Relaxed structures: ScSe

Biaxial strain was applied to ScSe in the (111) plane. Positive strain is tensile. The atoms and the rest of the lattice relaxed, so that the only stress is the imposed one.

ScSe (Fm-3m), relaxed in r2SCAN (VASP):
{"group": "Fm-3m", "cell": {"a": 5.469}, "sites": [["Sc", "4a", 0, 0, 0], ["Se", "4b", 0, 0, 0.5]]}

ScSe (Fm-3m), relaxed in WC (GPAW):
{"group": "Fm-3m", "cell": {"a": 5.401}, "sites": [["Sc", "4a", 0, 0, 0], ["Se", "4b", 0, 0, 0.5]]}

ScSe (Fm-3m), relaxed in rSCAN (VASP):
{"group": "Fm-3m", "cell": {"a": 5.462}, "sites": [["Sc", "4a", 0, 0, 0], ["Se", "4b", 0, 0, 0.5]]}

ScSe (Fm-3m), relaxed in HSE06 (VASP):
{"group": "Fm-3m", "cell": {"a": 5.438}, "sites": [["Sc", "4a", 0, 0, 0], ["Se", "4b", 0, 0, 0.5]]}

ScSe (Fm-3m), -1.5% biaxial strain in the (111) plane, relaxed in r2SCAN (VASP):
{"group": "R-3m", "cell": {"a": 3.81, "c": 9.639}, "sites": [["Sc", "3a", 0, 0, 0], ["Se", "3b", 0, 0, 0.5]]}

ScSe (Fm-3m), -1.5% biaxial strain in the (111) plane, relaxed in PBEsol (ABINIT):
{"group": "R-3m", "cell": {"a": 3.759, "c": 9.527}, "sites": [["Sc", "3a", 0, 0, 0], ["Se", "3b", 0, 0, 0.5]]}

ScSe (Fm-3m), -1.5% biaxial strain in the (111) plane, relaxed in WC (GPAW):
{"group": "R-3m", "cell": {"a": 3.762, "c": 9.531}, "sites": [["Sc", "3a", 0, 0, 0], ["Se", "3b", 0, 0, 0.5]]}

ScSe (Fm-3m), -1.5% biaxial strain in the (111) plane, relaxed in rSCAN (VASP):
{"group": "R-3m", "cell": {"a": 3.804, "c": 9.625}, "sites": [["Sc", "3a", 0, 0, 0], ["Se", "3b", 0, 0, 0.5]]}

ScSe (Fm-3m), -1.5% biaxial strain in the (111) plane, relaxed in HSE06 (VASP):
{"group": "R-3m", "cell": {"a": 3.788, "c": 9.585}, "sites": [["Sc", "3a", 0, 0, 0], ["Se", "3b", 0, 0, 0.5]]}

ScSe (Fm-3m), -3% biaxial strain in the (111) plane, relaxed in r2SCAN (VASP):
{"group": "R-3m", "cell": {"a": 3.752, "c": 9.819}, "sites": [["Sc", "3a", 0, 0, 0], ["Se", "3b", 0, 0, 0.5]]}

ScSe (Fm-3m), -3% biaxial strain in the (111) plane, relaxed in PBEsol (ABINIT):
{"group": "R-3m", "cell": {"a": 3.702, "c": 9.719}, "sites": [["Sc", "3a", 0, 0, 0], ["Se", "3b", 0, 0, 0.5]]}

ScSe (Fm-3m), -3% biaxial strain in the (111) plane, relaxed in WC (GPAW):
{"group": "R-3m", "cell": {"a": 3.704, "c": 9.721}, "sites": [["Sc", "3a", 0, 0, 0], ["Se", "3b", 0, 0, 0.5]]}

ScSe (Fm-3m), -3% biaxial strain in the (111) plane, relaxed in rSCAN (VASP):
{"group": "R-3m", "cell": {"a": 3.746, "c": 9.804}, "sites": [["Sc", "3a", 0, 0, 0], ["Se", "3b", 0, 0, 0.5]]}

ScSe (Fm-3m), -3% biaxial strain in the (111) plane, relaxed in HSE06 (VASP):
{"group": "R-3m", "cell": {"a": 3.73, "c": 9.807}, "sites": [["Sc", "3a", 0, 0, 0], ["Se", "3b", 0, 0, 0.5]]}

ScSe (Fm-3m), -4.5% biaxial strain in the (111) plane, relaxed in r2SCAN (VASP):
{"group": "R-3m", "cell": {"a": 3.694, "c": 9.994}, "sites": [["Sc", "3a", 0, 0, 0], ["Se", "3b", 0, 0, 0.5]]}

ScSe (Fm-3m), -4.5% biaxial strain in the (111) plane, relaxed in PBEsol (ABINIT):
{"group": "R-3m", "cell": {"a": 3.645, "c": 9.903}, "sites": [["Sc", "3a", 0, 0, 0], ["Se", "3b", 0, 0, 0.5]]}

ScSe (Fm-3m), -4.5% biaxial strain in the (111) plane, relaxed in WC (GPAW):
{"group": "R-3m", "cell": {"a": 3.647, "c": 9.906}, "sites": [["Sc", "3a", 0, 0, 0], ["Se", "3b", 0, 0, 0.5]]}

ScSe (Fm-3m), -4.5% biaxial strain in the (111) plane, relaxed in rSCAN (VASP):
{"group": "R-3m", "cell": {"a": 3.688, "c": 9.982}, "sites": [["Sc", "3a", 0, 0, 0], ["Se", "3b", 0, 0, 0.5]]}

ScSe (Fm-3m), -4.5% biaxial strain in the (111) plane, relaxed in HSE06 (VASP):
{"group": "R-3m", "cell": {"a": 3.672, "c": 9.993}, "sites": [["Sc", "3a", 0, 0, 0], ["Se", "3b", 0, 0, 0.5]]}

ScSe (Fm-3m), -4.5% biaxial strain in the (111) plane, other dimensions held, relaxed in r2SCAN (VASP):
{"group": "R-3m", "cell": {"a": 3.694, "c": 9.474}, "sites": [["Sc", "3a", 0, 0, 0], ["Se", "3b", 0, 0, 0.5]]}

ScSe (Fm-3m), -4.5% biaxial strain in the (111) plane, other dimensions held, relaxed in PBEsol (ABINIT):
{"group": "R-3m", "cell": {"a": 3.645, "c": 9.349}, "sites": [["Sc", "3a", 0, 0, 0], ["Se", "3b", 0, 0, 0.5]]}

ScSe (Fm-3m), -4.5% biaxial strain in the (111) plane, other dimensions held, relaxed in WC (GPAW):
{"group": "R-3m", "cell": {"a": 3.647, "c": 9.354}, "sites": [["Sc", "3a", 0, 0, 0], ["Se", "3b", 0, 0, 0.5]]}

ScSe (Fm-3m), -4.5% biaxial strain in the (111) plane, other dimensions held, relaxed in rSCAN (VASP):
{"group": "R-3m", "cell": {"a": 3.688, "c": 9.46}, "sites": [["Sc", "3a", 0, 0, 0], ["Se", "3b", 0, 0, 0.5]]}

ScSe (Fm-3m), -4.5% biaxial strain in the (111) plane, other dimensions held, relaxed in HSE06 (VASP):
{"group": "R-3m", "cell": {"a": 3.672, "c": 9.419}, "sites": [["Sc", "3a", 0, 0, 0], ["Se", "3b", 0, 0, 0.5]]}
